Relaxed structures: PbGe2Te3

In PbGe2Te3, every Te atom was replaced by S or Se. Each began in the structure of PbGe2Te3, and the atoms and the lattice relaxed within its symmetry.

PbGe2S3 (Immm), unstable to distortion according to a learned potential, relaxed in PBEsol (VASP):
{"group": "Immm", "cell": {"a": 3.886, "b": 5.569, "c": 11.825}, "sites": [["Ge", "4i", 0, 0, 0.3339], ["Pb", "2a", 0, 0, 0], ["S", "2d", 0, 0.5, 0], ["S", "4j", 0, 0.5, 0.3161]]}
